Crystal record: MnCu2S3O9 (P-1)

The starting structure is that of CuSeO3 (P-1), with the Cu on one of its sites replaced by Mn, and Se replaced by S.

Method
VASP relaxed the atoms and the lattice in PBE+U, with PBE PAW potentials (O, S, Mn_pv, Cu), a 520 eV cutoff, Gaussian smearing of 0.05 eV, U = 3.9 eV on Mn d and 5×3×2 k-points along the computed cell's own vectors. r2SCAN was run once at that geometry, with no U, from the same starting spins. The spins are collinear and spin–orbit coupling is left out, so no moment has an orbital part. An atom's moment is the part within a sphere round it, so the atoms' moments needn't add up to the cell's. In a test, such moments on V to Ni lay typically 0.2 to 0.4 μB from measured ordered moments. In a test, a search of spin orders like the one below ended with antiparallel spins for three in four known antiferromagnets, and with parallel ones for seven in eight ferromagnets.

Computing times, on virtual CPUs of a shared server
Method | k-points | Work | Runs | Total CPU time
PBE+U (VASP) | 5×3×2 | 1 cell of 30 atoms, relaxed | 13 | 23 h
r2SCAN (VASP) | 5×3×2 | 1 cell of 30 atoms, fixed geometry | 1 | 3.6 h
A total includes any relaxation, mostly from another method's geometry, and further runs for band edges, spin states, other properties or references, whose cells and meshes can differ.

The atoms moved far, or the cell changed much in shape, as it relaxed. So its bonds may not be those of the starting structure. The PBE+U formation energy is against the pure elements, each relaxed by the same method but with no U on Mn. It includes the fitted corrections of Wang et al. (2021) that the Materials Project uses: −0.687 eV for each O and −1.668 eV for each Mn. In a test on known compounds, such values lay typically 0.05 eV per atom from measured enthalpies, and over 0.18 in one case of ten. It doesn't show whether the crystal is stable against other compounds.

Structure
The crystal is triclinic (P-1). Its 30-atom cell in POSCAR format:
MnCu2S3O9
1.0
4.8264 0.006 0.0633
0.1681 9.3408 0.006
0.4666 4.4605 10.2571
O S Mn Cu
18 6 2 4
Direct
0.8404 0.931 0.8723
0.2743 0.1029 0.5614
0.2143 0.4129 0.7356
0.7321 0.1851 0.1855
0.1551 0.1222 0.319
0.6309 0.2469 0.5892
0.2679 0.8149 0.8145
0.6786 0.3099 0.8119
0.7257 0.8971 0.4386
0.2787 0.128 0.8608
0.1851 0.3845 0.4965
0.8149 0.6155 0.5035
0.3214 0.6901 0.1881
0.7213 0.872 0.1392
0.3691 0.7531 0.4108
0.1596 0.069 0.1277
0.7857 0.5871 0.2644
0.8449 0.8778 0.681
0.3688 0.2997 0.8509
0.4074 0.272 0.4844
0.6312 0.7003 0.1491
0.9577 0.8 0.8223
0.5926 0.728 0.5156
0.0423 0.2 0.1777
0.502 0.0227 0.7453
0.498 0.9773 0.2547
0.9145 0.3559 0.6493
0 0 0
0 0 0.5
0.0855 0.6441 0.3507

Spin moments in μB, in the same order of atoms:
PBE+U: −0.05 0.04 −0.08 0.02 0.05 −0.02 0.02 −0.08 0.04 −0.07 −0.05 −0.05 −0.08 −0.07 −0.02 −0.05 −0.08 0.05 −0.02 0.00 −0.02 0.02 0.00 0.02 4.60 4.60 −0.52 −0.55 0.52 −0.52
r2SCAN: −0.03 0.06 −0.08 0.03 0.06 −0.01 0.03 −0.08 0.06 −0.06 −0.04 −0.04 −0.08 −0.06 −0.01 −0.03 −0.08 0.06 −0.01 0.00 −0.01 0.02 0.00 0.02 4.50 4.50 −0.61 −0.59 0.63 −0.61

Results
Property | Method and value
Net spin moment of the 30-atom cell | PBE+U gives 8.00 μB, r2SCAN gives 8.00 μB
Formation energy | PBE+U gives −1.484 eV/atom
Volume | PBE+U gives 15.40 Å³ per atom

In PBE+U the state given has antiparallel spins that don't cancel, and a gap at the computed k-points. Its spins started with sizes of 5 μB on Mn and 1 μB on some of the Cu. The crystal was first relaxed from a start with parallel spins, and two other patterns of signs were then tried at that geometry. The lower lay 25 meV per atom of Cu or Mn below the first state, so it was relaxed in its turn and is the one given. The first had antiparallel spins that don't cancel, with a net moment of 7.51 μB for this cell. An order that wasn't tried may lie lower. The relaxation kept the symmetry of the atoms and their starting spins. Any distortions of under 0.02 Å were then averaged out.